Relaxed structures: IrPtSi2

Films of IrPtSi2 with (001) faces were cut to different thicknesses. Each has the bulk's composition, and bare surfaces. Indices refer to the conventional cell of the ordered crystal (P21/m). The in-plane lattice was held at the bulk's, and all atoms relaxed.

The (001) surface of IrPtSi2 (P21/m), 6.1 Å film, relaxed in PBE (Quantum ESPRESSO):
8
Lattice="5.4724 0 0 0 3.577 0 0 0 18.0907" pbc="T T F"
Si 3.91 0.894 6.708
Ir 5.378 2.683 7.37
Pt 2.62 2.683 7.649
Si 1.042 0.894 8.557
Si 4.354 2.683 9.533
Pt 2.776 0.894 10.442
Ir 0.018 0.894 10.721
Si 1.486 2.683 11.382

The (001) surface of IrPtSi2 (P21/m), 12.2 Å film, relaxed in PBE (Quantum ESPRESSO):
16
Lattice="5.4724 0 0 0 3.577 0 0 0 24.185" pbc="T T F"
Si 3.841 0.894 6.716
Ir 5.387 2.683 7.28
Pt 2.645 2.683 7.787
Si 0.929 0.894 8.523
Si 4.477 2.683 9.492
Pt 2.663 0.894 10.315
Ir 5.39 0.894 10.829
Si 1.585 2.683 11.595
Si 3.735 0.894 12.59
Ir 5.402 2.683 13.356
Pt 2.657 2.683 13.87
Si 0.842 0.894 14.693
Si 4.391 2.683 15.662
Pt 2.675 0.894 16.398
Ir 5.405 0.894 16.905
Si 1.479 2.683 17.469

The (001) surface of IrPtSi2 (P21/m), 18.3 Å film, relaxed in PBE (Quantum ESPRESSO):
24
Lattice="5.4724 0 0 0 3.577 0 0 0 30.2793" pbc="T T F"
Si 3.837 0.894 6.711
Ir 5.385 2.683 7.277
Pt 2.642 2.683 7.793
Si 0.921 0.894 8.527
Si 4.477 2.683 9.491
Pt 2.656 0.894 10.321
Ir 5.382 0.894 10.827
Si 1.593 2.683 11.596
Si 3.72 0.894 12.594
Ir 5.391 2.683 13.311
Pt 2.651 2.683 13.913
Si 0.807 0.894 14.665
Si 4.436 2.683 15.615
Pt 2.592 0.894 16.367
Ir 5.324 0.894 16.968
Si 1.523 2.683 17.685
Si 3.65 0.894 18.684
Ir 5.333 2.683 19.453
Pt 2.588 2.683 19.958
Si 0.767 0.894 20.789
Si 4.322 2.683 21.752
Pt 2.602 0.894 22.486
Ir 5.33 0.894 23.002
Si 1.406 2.683 23.568
